Crystal record: NiAu4Cu5 (P4/mmm)

The starting structure is a calculated one from the Alexandria database (agm003642666).

Method
We optimised the atoms and lattice with plane-wave r2SCAN in our DFT code, keeping the symmetry. We then ran the hybrid HSE06 (our DFT code) on the result. For comparison we relaxed it with PBEsol (our DFT code) and the machine-learned potential PET-OMat-S.

Computing times, on virtual CPUs of a shared AMD EPYC server
Method | k-points | One run
r2SCAN (our DFT code) | 11×11×2 | 63 s on 1 CPU
r2SCAN (VASP) | 11×11×2 | not given
PBEsol (our DFT code) | 11×11×2 | 41 s on 1 CPU
r2SCAN+rVV10 (our DFT code) | 11×11×2 | 38 s on 1 CPU
HSE06 (our DFT code) | 10×10×2 | 41 s on 6 CPUs
PET-OMat-S | n/a | under 1 s on 1 CPU
One run is the wall time to compute the 10-atom cell from scratch, at fixed geometry with those k-points, plus any analysis of its bands, orbitals and charges, which differs between methods.

The properties listed below are for a state with no moment on Ni. HSE06 tends to make a metal's bands too wide and its moments too large, so a GGA is often nearer to measurement. The density of states is a broadened average over interpolated bands, and can be 20% or more from the value at the Fermi level itself.

Structure
Tetragonal, P4/mmm (No. 123), with a = 2.819 Å, c = 17.353 Å
Ni 1a (0, 0, 0)
Cu 1d (1/2, 1/2, 1/2), 2h (1/2, 1/2, 0.0805), 2h (1/2, 1/2, 0.2894)
Au 2g (0, 0, 0.1844), 2g (0, 0, 0.3948)

Properties
Formation energy (eV/atom): r2SCAN gives −0.017, PBEsol gives −0.026, PET-OMat-S gives −0.032
Volume per atom (Å³): r2SCAN gives 13.79, PBEsol gives 13.52, PET-OMat-S gives 14.14
Bulk modulus (GPa): PBEsol gives 176, PET-OMat-S gives 145
Density of states at E_F (states/eV per atom): r2SCAN gives 0.35, HSE06 gives 0.25, PBEsol gives 0.36
Highest phonon at Γ (cm⁻¹): PBEsol gives 253, PET-OMat-S gives 233

It has no band gap in r2SCAN. It has none in HSE06 either.

Stability
At 0 K, PBEsol finds no imaginary vibration at the zone centre, though PET-OMat-S finds a vibration that is very soft or unstable.